Relaxed structures: CoNiCdGe

Films of CoNiCdGe with (110) faces were cut to different thicknesses. Each has the bulk's composition, and bare surfaces. The in-plane lattice was held at the bulk's, and all atoms relaxed.

The (110) surface of CoNiCdGe (P4mm), 4.0 Å film, relaxed in PBEsol (VASP):
8
Lattice="6.5181 0 0 0 4.023 0 0 0 15.0122" pbc="T T F"
Ge 1.629 0 6.225
Cd 4.875 0 6.43
Ni 2.91 2.011 6.694
Co 0.363 2.011 6.771
Co 0.363 0 8.241
Ni 2.91 0 8.318
Cd 4.875 2.011 8.582
Ge 1.629 2.011 8.788

The (110) surface of CoNiCdGe (P4mm), 6.0 Å film, relaxed in PBEsol (VASP):
12
Lattice="6.5181 0 0 0 4.023 0 0 0 17.0243" pbc="T T F"
Ge 1.583 0 6.318
Cd 4.906 0 6.421
Co 0.341 2.011 6.609
Ni 2.943 2.011 6.66
Co 0.317 0 8.512
Ni 2.978 0 8.512
Ge 1.58 2.011 8.512
Cd 4.911 2.011 8.512
Co 0.341 2.011 10.416
Ni 2.943 2.011 10.365
Cd 4.906 0 10.603
Ge 1.583 0 10.706

The (110) surface of CoNiCdGe (P4mm), 8.0 Å film, relaxed in PBEsol (VASP):
16
Lattice="6.5181 0 0 0 4.023 0 0 0 19.0365" pbc="T T F"
Ge 1.589 0 6.319
Cd 4.906 0 6.41
Co 0.36 2.011 6.627
Ni 2.927 2.011 6.662
Co 0.299 0 8.526
Ni 2.985 0 8.525
Ge 1.583 2.011 8.549
Cd 4.905 2.011 8.485
Ge 1.583 0 10.488
Co 0.299 2.011 10.51
Ni 2.985 2.011 10.512
Cd 4.905 0 10.552
Co 0.36 0 12.41
Ni 2.927 0 12.375
Cd 4.906 2.011 12.626
Ge 1.589 2.011 12.718
